Relaxed structures: Sb

One point defect at a time was put into pure Sb: Sb vacancy; B interstitial; C interstitial. The perfect cell has 32 atoms. Its lattice was held, and the atoms relaxed.

A neutral B interstitial in Sb (R-3m), 32-atom cell, relaxed in PBE:
{"group": "R3m", "cell": {"a": 17.5, "c": 11.537}, "sites": [["B", "3a", 0, 0, 0.618], ["Sb", "3a", 0, 0, 0.0269], ["Sb", "3a", 0, 0, 0.428], ["Sb", "9b", 0.0014, 0.5007, 0.0291], ["Sb", "9b", 0.0027, 0.5014, 0.4906], ["Sb", "9b", 0.0732, 0.1465, 0.6877], ["Sb", "9b", 0.0835, 0.167, 0.1591], ["Sb", "9b", 0.171, 0.0855, 0.8342], ["Sb", "9b", 0.184, 0.092, 0.3422], ["Sb", "18c", 0.0833, 0.4158, 0.6947], ["Sb", "18c", 0.0847, 0.418, 0.1614]]}
